Crystal record: CdZn3TeSSe2 (Amm2)

This crystal was derived from CdZn3S2Se2 (Amm2; itself made from CdZn3Se4 by substitution) by replacing 50% of the S by Te in an ordered pattern.

How was it computed?
Structure relaxed by HSE06 in our DFT code. Also run on that structure: the hybrid DD-r2SCANH+SOC (our DFT code). Relaxed separately: r2SCAN (our DFT code).

Computing times, on virtual CPUs of a shared AMD EPYC server
Method | k-points | One run
HSE06 (our DFT code) | 6×4×4 | 2.9 min on 2 CPUs
r2SCAN (our DFT code) | 6×4×4 | 70 s on 1 CPU
r2SCAN+D3(BJ) (GPAW) | 6×4×4 | not given
DD-r2SCANH+SOC (our DFT code) | 4×2×2 | 4.5 min on 4 CPUs
One run is the wall time to compute the 8-atom cell from scratch, at fixed geometry with those k-points, plus any analysis of its bands, orbitals and charges, which differs between methods. One run of DD-r2SCANH+SOC (our DFT code) leaves out the run for its permittivity.

The formation energy's elemental references include the S8 molecule. DD-r2SCANH is a dielectric-dependent global hybrid on r2SCAN, whose share of exact exchange is 1/ε∞. By the cell's electronic permittivity in r2SCAN, 1/ε∞ is 14.6%.

Where are the atoms?
The crystal is orthorhombic (Amm2). Its primitive cell in JSON:
{"lattice_angstrom": [[4.125, 0.0, 0.0], [0.0, 4.1606, 5.8692], [0.0, -4.1606, 5.8692]], "species": ["Te", "S", "Zn", "Zn", "Zn", "Se", "Se", "Cd"], "fractional": [[0.5, 0.3641, 0.3641], [0.5, 0.8722, 0.8722], [0.0, 0.991, 0.991], [0.5, 0.982, 0.5157], [0.5, 0.5157, 0.982], [0.0, 0.3653, 0.895], [0.0, 0.895, 0.3653], [0.0, 0.5148, 0.5148]]}

What does the calculation predict?
Property | Method and value
Band gap (eV) | HSE06 gives 0.95, r2SCAN gives 0.50, DD-r2SCANH+SOC gives 1.19
Formation energy (eV/atom) | HSE06 gives −0.724, r2SCAN gives −0.701
Volume per atom (Å³) | HSE06 gives 25.18, r2SCAN gives 24.83
Harmonic-mean electron mass (m_e) | r2SCAN gives 0.130

All-electron WC in the program FLEUR disagrees on the band gap, giving 0.00 eV. Local-orbital LDA in the program CP2K disagrees on the band gap, giving 0.00 eV.

What is known of its stability?
At 0 K, HSE06 finds no imaginary vibration at the zone centre. Its HSE06 energy of mixing from CdZn3S2Se2 and CdZn3Te2Se2 in the Amm2 structure is +52 meV/atom.